Crystal record: MgZnGe (P63/mmc)

This crystal was modelled from CaZnGe (P63/mmc) by replacing Ca by Mg.

Method
r2SCAN: meta-GGA DFT (our DFT code), gave the structure
HSE06: hybrid DFT (our DFT code), relaxed for itself
PBEsol: plane-wave DFT (our DFT code), relaxed for itself

Computing times, on virtual CPUs of a shared AMD EPYC server
Method | k-points | One run
r2SCAN (our DFT code) | 11×11×5 | 32 s on 1 CPU
r2SCAN (VASP) | 11×11×5 | not given
PBEsol (our DFT code) | 11×11×5 | 21 s on 1 CPU
r2SCAN+SOC (our DFT code) | 11×11×5 | 52 s on 1 CPU
OFR2 (VASP) | 11×11×5 | not given
HSE06 (our DFT code) | 9×9×4 | 42 s on 4 CPUs
One run is the wall time to compute the 6-atom cell from scratch, at fixed geometry with those k-points, plus any analysis of its bands, orbitals and charges, which differs between methods.

A machine-learned potential finds that this structure, once disturbed, distorts and gains at least 46 meV per atom. HSE06 tends to make a metal's bands too wide and its moments too large, so a GGA is often nearer to measurement. The density of states is a broadened average over interpolated bands, and can be 20% or more from the value at the Fermi level itself.

Structure
{"space_group": "P63/mmc (No. 194)", "abc_angstrom": [4.147, 4.147, 7.504], "angles": [90, 90, 120], "sites": [["Mg", "2a", 0, 0, 0], ["Zn", "2c", 0.3333, 0.6667, 0.25], ["Ge", "2d", 0.6667, 0.3333, 0.25]]}

Stability
At 0 K, PBEsol finds it unstable, with imaginary vibration at the zone centre (down to 100i cm⁻¹).

Properties
Property | Method and value
Formation energy (eV/atom) | r2SCAN gives −0.068, HSE06 gives −0.055, PBEsol gives −0.068
Volume per atom (Å³) | r2SCAN gives 18.63, HSE06 gives 18.86, PBEsol gives 18.25
Bulk modulus (GPa) | r2SCAN gives 62, HSE06 gives 55, PBEsol gives 51
Density of states at E_F (states/eV per atom) | r2SCAN gives 0.11, HSE06 gives 0.12, PBEsol gives 0.25
Shear modulus (GPa) | r2SCAN gives 23, HSE06 gives 17
Debye temperature from elasticity (K) | r2SCAN gives 272, HSE06 gives 237

It has no band gap in r2SCAN. It has none in HSE06 either. With 15×15×7 k-points in place of 11×11×5, r2SCAN gives a density of states at E_F of 0.14 states/eV per atom.